Monoclinic Mn2Rh2SbBi3 from first principles

The starting structure is that of MnBi (P6_3/mmc), with 1/2 of the Mn replaced by Rh and 1/4 of the Bi replaced by Sb in one ordered arrangement.

Method
PBE: plane-wave DFT (our DFT code), gave the structure
MACE-MPA-0: machine-learned potential, relaxed for itself
r2SCAN: meta-GGA DFT (VASP), at the PBE geometry

Computing times, on virtual CPUs of a shared Intel Xeon (Granite Rapids) server
Method | k-points | One run
PBE (our DFT code) | 7×4×3 | 1.8 min on 16 CPUs
r2SCAN (VASP) | 7×4×3 | not given
MACE-MPA-0 | n/a | under 1 s on 1 CPU
One run is the wall time to compute the 16-atom cell from scratch, at fixed geometry with those k-points, plus any analysis of its bands, orbitals and charges, which differs between methods.

The density of states is a broadened average over interpolated bands, and can be 20% or more from the value at the Fermi level itself. The formation energy's elemental references include antiferromagnetic fcc Mn. Bulk Mn2Rh2SbBi3 was computed with one antiparallel order, which can lower its symmetry. At its relaxed geometry under PBE, the parallel order ends about 20 meV per magnetic atom higher, and no other order was tried.

Properties
Method | Formation energy (eV/atom) | Volume per atom (Å³) | Bulk modulus (GPa) | Density of states within 0.4 eV of E_F (states/eV per atom)
PBE | −0.068 | 22.16 | n/a | 0.53
MACE-MPA-0 | −0.132 | 21.96 | 76 | n/a
r2SCAN | n/a | n/a | n/a | 0.41

It has no band gap in PBE.

Stability
At 0 K, MACE-MPA-0 finds no imaginary vibration in a supercell of 32 atoms.

Structure
data_Mn2Rh2SbBi3
_symmetry_space_group_name_H-M 'Pm'
_symmetry_Int_Tables_number 6
_cell_length_a 5.406
_cell_length_b 4.346
_cell_length_c 7.546
_cell_angle_alpha 90
_cell_angle_beta 90
_cell_angle_gamma 90
loop_
_atom_site_label
_atom_site_fract_x
_atom_site_fract_y
_atom_site_fract_z
Mn1 0.5033 0 0.0121
Mn2 0.5046 0.5 0.4888
Rh1 0.9948 0 0.0059
Rh2 0.9947 0.5 0.494
Sb1 0.7782 0 0.3345
Bi1 0.7626 0.5 0.8311
Bi2 0.2333 0 0.6683
Bi3 0.2285 0.5 0.1653